Relaxed structures: Ca2CuSbO4

In Ca2CuSbO4, every Sb atom was replaced by As or Bi. Each began in the structure of Ca2CuSbO4, and the atoms and the lattice relaxed within its symmetry.

Ca2CuAsO4 (P4/mmm), held on the lattice of Ca2CuSbO4, relaxed in PBE (GPAW):
{"group": "P4/mmm", "cell": {"a": 4.166, "c": 6.438}, "sites": [["As", "1a", 0, 0, 0], ["Ca", "2h", 0.5, 0.5, 0.2656], ["Cu", "1b", 0, 0, 0.5], ["O", "2e", 0, 0.5, 0.5], ["O", "2f", 0, 0.5, 0]]}
